Tetragonal ScRuIn5 from first principles

ScRuIn5 was derived from ScRuAl5 (P4/mmm) by replacing Al by In.

How was it computed?
Our DFT code relaxed the cell in r2SCAN, with our DFT code's soft PAW datasets, plane waves to 500 eV, Gaussian smearing of 0.1 eV. A copy was also relaxed with the hybrid HSE06 (our DFT code), PBEsol (our DFT code) and the machine-learned potential PET-OMat-S.

Computing times, on virtual CPUs of a shared AMD EPYC server
Method | k-points | One run
r2SCAN (our DFT code) | 8×8×5 | 41 s on 1 CPU
PBEsol (our DFT code) | 8×8×5 | 27 s on 1 CPU
LAK (VASP) | 8×8×5 | not given
rMS-RPBEl (VASP) | 8×8×5 | not given
HSE06 (our DFT code) | 7×7×4 | 36 s on 4 CPUs
PET-OMat-S | n/a | under 1 s on 1 CPU
PBEsol+DMFT (w2dynamics) | 8×8×6 | not given
One run is the wall time to compute the 7-atom cell from scratch, at fixed geometry with those k-points, plus any analysis of its bands, orbitals and charges, which differs between methods. DMFT's k-points and times are for primitive cells, which can have fewer atoms, and one run covers its bands and all the iterations of its loop.

HSE06 tends to make a metal's bands too wide and its moments too large, so a GGA is often nearer to measurement. The density of states is a broadened average over interpolated bands, and can be 20% or more from the value at the Fermi level itself.

Where are the atoms?
data_ScRuIn5
_symmetry_space_group_name_H-M 'P4/mmm'
_symmetry_Int_Tables_number 123
_cell_length_a 4.561
_cell_length_b 4.561
_cell_length_c 7.349
_cell_angle_alpha 90
_cell_angle_beta 90
_cell_angle_gamma 90
loop_
_atom_site_label
_atom_site_fract_x
_atom_site_fract_y
_atom_site_fract_z
In1 0.5 0.5 0
In2 0 0.5 0.2968
Sc1 0 0 0
Ru1 0 0 0.5

What does the calculation predict?
Property | r2SCAN | HSE06 | PBEsol | PET-OMat-S
Formation energy (eV/atom) | −0.318 | −0.311 | −0.252 | −0.211
Volume per atom (Å³) | 21.84 | 21.81 | 21.36 | 22.42
Bulk modulus (GPa) | 83 | 83 | 85 | 74
Density of states at E_F (states/eV per atom) | 0.42 | 0.34 | 0.43 | n/a
Shear modulus (GPa) | 37 | 40 | 37 | 30
Debye temperature from elasticity (K) | 260 | 269 | 258 | 236

It has no band gap in r2SCAN, and the states at the Fermi level are mainly In p, Ru d and Sc d. It has none in HSE06 either. Local-orbital vdW-DF2 in the program SIESTA disagrees on the volume per atom, giving 25.22 Å³. Dynamical mean-field theory (PBEsol+DMFT in w2dynamics; U = 4.7 eV and J = 0.62 eV on Ru d) describes the paramagnet at 600 K. Such results depend on U and J. The paramagnet is a Fermi liquid. It has a mass enhancement of 1.1 and no large unscreened d moment.

What is known of its stability?
At 0 K, PBEsol finds no imaginary vibration at the zone centre.